Crystal record: NiPdGe2O8 (Imm2)

This crystal was modelled from PdSnO4 (I41md) by replacing 50% of the Pd by Ni in an ordered pattern, then replacing Sn by Ge.

r2SCAN: meta-GGA DFT (VASP), gave the structure
PBEsol: plane-wave DFT (VASP), relaxed for itself
PET-MAD-S 1.6: machine-learned potential, relaxed for itself
TM: meta-GGA DFT (VASP), at the r2SCAN geometry

Computing times, on virtual CPUs of a shared Intel Xeon server
Method | k-points | One run
r2SCAN (VASP) | 7×7×7 | not given
PBEsol (VASP) | 7×7×7 | not given
TM (VASP) | 7×7×7 | not given
HSE06 (VASP) | 6×6×6 | not given
PET-MAD-S 1.6 | n/a | under 1 s on 1 CPU
PBEsol+DMFT (w2dynamics) | 8×8×8 | 17 min on 8 CPUs
One run is the wall time to compute the 12-atom cell from scratch, at fixed geometry with those k-points, plus any analysis of its bands, orbitals and charges, which differs between methods. HSE06 (VASP) takes its exact exchange from every second k-point along each axis. DMFT's k-points and times are for primitive cells, which can have fewer atoms, and one run covers its bands and all the iterations of its loop.

The properties listed below are for a state with no moment on Ni. TM is Tao and Mo's meta-GGA, which comes from an expansion of the density matrix. The density of states is a broadened average over interpolated bands, and can be 20% or more from the value at the Fermi level itself. A review of the runs doubts the density of states, as the average over energy may be far from the value at the Fermi level itself, and can even change the other way.

Method | Formation energy (eV/atom) | Volume per atom (Å³) | Density of states within 0.4 eV of E_F (states/eV per atom)
r2SCAN | −1.233 | 9.51 | 0.21
PBEsol | −1.155 | 9.52 | 0.35
PET-MAD-S 1.6 | n/a | 9.51 | n/a
TM | n/a | n/a | 0.25

It has no band gap in r2SCAN. Dynamical mean-field theory (PBEsol+DMFT in w2dynamics; U = 8.9 eV and J = 0.93 eV on Ni d; U = 5.2 eV and J = 0.7 eV on Pd d; a static U of 8 eV on O p) describes the paramagnet at 600 K. Such results depend on U and J, and a gap is typically 0.6 eV off. The paramagnet is an insulator, whose states are 46% Ni and Pd d just below the gap and 51% just above. It has a gap of about 0.8 eV and no large unscreened d moment.

At 0 K, PET-MAD-S 1.6 finds it unstable against strain.

{"space_group": "Imm2 (No. 44)", "abc_angstrom": [6.214, 6.243, 5.883], "angles": [90, 90, 90], "sites": [["O", "4c", 0.302, 0, 0.2633], ["O", "4d", 0, 0.186, 0.5039], ["O", "4c", 0.3023, 0, 0.7417], ["O", "4d", 0, 0.1919, 0.0033], ["Ni", "2a", 0, 0, 0.2532], ["Pd", "2b", 0.5, 0, 0.0004], ["Ge", "2a", 0, 0, 0.7589], ["Ge", "2b", 0, 0.5, 0.0049]]}